Computed properties of Hf2GaC (R-3m)

This crystal was built from Ti2GaC (R-3m) by replacing Ti by Hf.

Method
The geometry is from r2SCAN (our DFT code, 500 eV cutoff) under symmetry constraints. Values from the hybrid HSE06 (our DFT code) follow a separate relaxation.

Computing times, on virtual CPUs of a shared AMD EPYC server
Method | k-points | One run
r2SCAN (our DFT code) | 13×13×13 | 61 s on 1 CPU
r2SCAN+rVV10 (our DFT code) | 13×13×13 | 38 s on 1 CPU
MS-PBEl (VASP) | 13×13×13 | not given
HSE06 (our DFT code) | 11×11×11 | 33 s on 8 CPUs
One run is the wall time to compute the 4-atom cell from scratch, at fixed geometry with those k-points, plus any analysis of its bands, orbitals and charges, which differs between methods.

The formation energy's elemental references include diamond-cubic C. The plasma energy is the unscreened one, from the bands' slopes on the Fermi surface, which was sampled on a fine grid of its own, and not on the k-mesh. It is not the plasmon's energy, which is shifted by transitions between bands. Among metals that have been measured, Drude fits to optical data mostly come within 10% of such values for simple and noble metals. They are up to about 40% lower for transition metals and their compounds, and lower still for strongly correlated ones. The mean over directions is a root mean square, and can be far from the value in any one direction: here the values in the basal plane and along c differ by a factor of up to 1.8. Spin-orbit coupling can matter with Hf: in tests on metals with 5d elements, it lowered the plasma energy by 5% typically and 17% at most. The resistivity is only the part that phonons cause in a perfect, ordered crystal, by the Boltzmann equation with harmonic phonons and no thermal expansion. In tests, half of 74 compounds measured 1.1 to 2 times r2SCAN's value, or 1.2 to 2.1 times PBEsol's, in part from their defects. A quarter measured more, carbides often several times as much, and a few about a third less than was computed. Spin-orbit coupling is left out, and can matter with Hf: in tests with Ta, W, Re, Ir and Pt, leaving it out put the resistivity 4 to 36% low. The mean over directions is the inverse of the mean conductivity, and is near a polycrystal's value. HSE06 tends to make a metal's bands too wide and its moments too large, so a GGA is often nearer to measurement.

Properties
Property | Method and value
Formation energy (eV/atom) | r2SCAN gives −0.853, HSE06 gives −0.837
Volume per atom (Å³) | r2SCAN gives 16.12, HSE06 gives 16.26
Resistivity from phonons at 300 K (mean over directions), in μΩ cm | r2SCAN gives 17.7
Drude plasma energy (mean over directions), in eV | r2SCAN gives 4.60

It has no band gap in r2SCAN, and the states at the Fermi level are mainly Hf d. It has none in HSE06 either.

Stability
At 0 K, r2SCAN finds no imaginary vibration in a supercell of 500 atoms.

Structure
The crystal is trigonal (R-3m). Its primitive cell in extended XYZ format, in Å:
4
Lattice="-1.6388 2.8384 0 1.6388 2.8384 0 -1.6388 -0.9461 -6.9323" pbc="T T T"
C -1.639 0.946 -3.466
Hf 0 1.892 -2.216
Hf -1.639 2.838 -4.716
Ga 0 0 0